SnZn2Se3 (Immm)

This crystal was derived from MgCd2Te3 (Immm; itself made from CdTe by substitution) by replacing Te by Se, then replacing Cd by Zn, then replacing Mg by Hg, then replacing Hg by Sn.

How was it computed?
We optimised the atoms and lattice with plane-wave PBEsol in GPAW, keeping the symmetry. For comparison we relaxed it with the machine-learned potential MACE-MPA-0.

Computing times, on virtual CPUs of a shared server
Method | k-points | One run
PBEsol (GPAW) | 9×9×9 | 4.4 min on 6 CPUs
MACE-MPA-0 | n/a | under 1 s on 1 CPU
One run is the wall time to compute the 6-atom cell from scratch, at fixed geometry with those k-points, plus any analysis of its bands, orbitals and charges, which differs between methods.

A machine-learned potential finds that this structure, once disturbed, distorts and gains at least 156 meV per atom. The density of states is a broadened average over interpolated bands, and can be 20% or more from the value at the Fermi level itself.

What does the calculation predict?
Property | Method and value
Formation energy (eV/atom) | PBEsol gives −0.393, MACE-MPA-0 gives −0.394
Volume per atom (Å³) | PBEsol gives 20.77, MACE-MPA-0 gives 22.08
Density of states at E_F (states/eV per atom) | PBEsol gives 0.23

It has no band gap in PBEsol.

What is known of its stability?
At 0 K, MACE-MPA-0 finds it unstable, with imaginary vibration at the zone centre (down to 83i cm⁻¹).

Where are the atoms?
data_SnZn2Se3
_symmetry_space_group_name_H-M 'Immm'
_symmetry_Int_Tables_number 71
_cell_length_a 3.857
_cell_length_b 5.595
_cell_length_c 11.549
_cell_angle_alpha 90
_cell_angle_beta 90
_cell_angle_gamma 90
loop_
_atom_site_label
_atom_site_fract_x
_atom_site_fract_y
_atom_site_fract_z
Sn1 0 0 0
Zn1 0 0 0.3347
Se1 0.5 0 0.1826
Se2 0 0.5 0